Relaxed structures: LiHg3

One point defect at a time was put into LiHg3: Li vacancy; Hg-on-Li antisite; Hg vacancy. The perfect cell has 24 atoms. Its lattice was held, and the atoms relaxed.

LiHg3 (P63/mmc), relaxed in r2SCAN (VASP):
{"group": "P6_3/mmc", "cell": {"a": 6.457, "c": 4.784}, "sites": [["Hg", "6h", 0.1715, 0.343, 0.75], ["Li", "2c", "1/3", "2/3", 0.25]]}

A neutral Li vacancy in LiHg3 (P63/mmc), 24-atom cell, relaxed in r2SCAN (VASP):
{"group": "R32", "cell": {"a": 11.184, "c": 14.352}, "sites": [["Hg", "9d", 0, 0.1626, 0], ["Hg", "9e", 0, 0.5027, 0.5], ["Hg", "18f", 0.0001, 0.5051, 0.1652], ["Hg", "18f", 0.0008, 0.1603, 0.6628], ["Li", "6c", 0, 0, 0.1677], ["Li", "9d", 0, 0.6695, 0]]}

A neutral Li vacancy in LiHg3 (P63/mmc), 24-atom cell, relaxed in PBEsol (VASP):
{"group": "R32", "cell": {"a": 10.778, "c": 14.464}, "sites": [["Hg", "9d", 0, 0.1632, 0], ["Hg", "9e", 0, 0.5031, 0.5], ["Hg", "18f", 0.0002, 0.1609, 0.664], ["Hg", "18f", 0.0018, 0.505, 0.1661], ["Li", "6c", 0, 0, 0.1679], ["Li", "9d", 0, 0.6667, 0]]}

A neutral Hg-on-Li antisite in LiHg3 (P63/mmc), 24-atom cell, relaxed in r2SCAN (VASP):
{"group": "R32", "cell": {"a": 11.184, "c": 14.352}, "sites": [["Hg", "3b", 0, 0, 0.5], ["Hg", "9d", 0, 0.1604, 0], ["Hg", "9e", 0, 0.5036, 0.5], ["Hg", "18f", 0.001, 0.1658, 0.3298], ["Hg", "18f", 0.0061, 0.5109, 0.831], ["Li", "6c", 0, 0, 0.1651], ["Li", "9d", 0, 0.669, 0]]}

A neutral Hg-on-Li antisite in LiHg3 (P63/mmc), 24-atom cell, relaxed in PBEsol (VASP):
{"group": "R32", "cell": {"a": 10.778, "c": 14.464}, "sites": [["Hg", "3b", 0, 0, 0.5], ["Hg", "9d", 0, 0.1617, 0], ["Hg", "9e", 0, 0.5033, 0.5], ["Hg", "18f", 0.001, 0.1659, 0.3295], ["Hg", "18f", 0.0057, 0.5089, 0.8309], ["Li", "6c", 0, 0, 0.1659], ["Li", "9d", 0, 0.6673, 0]]}

A neutral Hg vacancy in LiHg3 (P63/mmc), 24-atom cell, relaxed in r2SCAN (VASP):
23
Lattice="-3.2284 5.5918 4.7839 -3.2284 -5.5918 4.7839 6.4569 0 4.7839" pbc="T T T"
Hg -1.634 -0.851 3.591
Hg 1.634 -0.851 3.585
Hg 1.544 1.108 5.83
Li -3.23 -1.853 5.922
Hg -1.669 -4.613 5.988
Hg 0.031 -1.968 5.966
Li 3.228 -1.802 5.98
Hg -1.559 0.979 5.972
Hg -3.259 3.624 5.994
Li 0.001 3.739 6.037
Hg 4.913 1.108 6.13
Hg 3.223 -3.623 8.326
Hg -1.722 -1.243 8.333
Hg 1.637 -0.862 8.319
Li 0.046 -3.8 8.352
Hg -4.735 -1.243 8.411
Li 3.183 1.792 8.392
Li -3.228 1.914 8.372
Hg 0.006 1.969 8.418
Hg 1.592 4.729 8.425
Hg -1.691 0.869 10.663
Hg 0 -1.904 10.764
Hg 1.691 0.869 10.865

A neutral Hg vacancy in LiHg3 (P63/mmc), 24-atom cell, relaxed in PBEsol (VASP):
23
Lattice="-3.1114 5.3891 4.8214 -3.1114 -5.3891 4.8214 6.2228 0 4.8214" pbc="T T T"
Hg -1.562 -0.832 3.599
Hg 1.562 -0.832 3.634
Hg -0.023 -1.867 6.031
Li -3.109 -1.792 6.002
Li 3.111 -1.778 6.027
Hg -1.509 0.952 5.962
Hg 1.531 0.978 5.957
Hg -3.088 3.522 6.022
Hg -1.603 -4.438 6.091
Hg 4.692 0.978 6.096
Li -0.003 3.597 6.051
Li 0.035 -3.617 8.435
Hg 3.157 -3.534 8.426
Hg -4.582 -1.055 8.435
Hg -1.641 -1.055 8.44
Hg 1.584 -0.898 8.417
Li -3.111 1.792 8.437
Li 3.076 1.772 8.44
Hg -0.045 1.855 8.449
Hg 1.528 4.492 8.458
Hg 0 -1.852 10.848
Hg -1.611 0.884 10.831
Hg 1.611 0.884 10.865
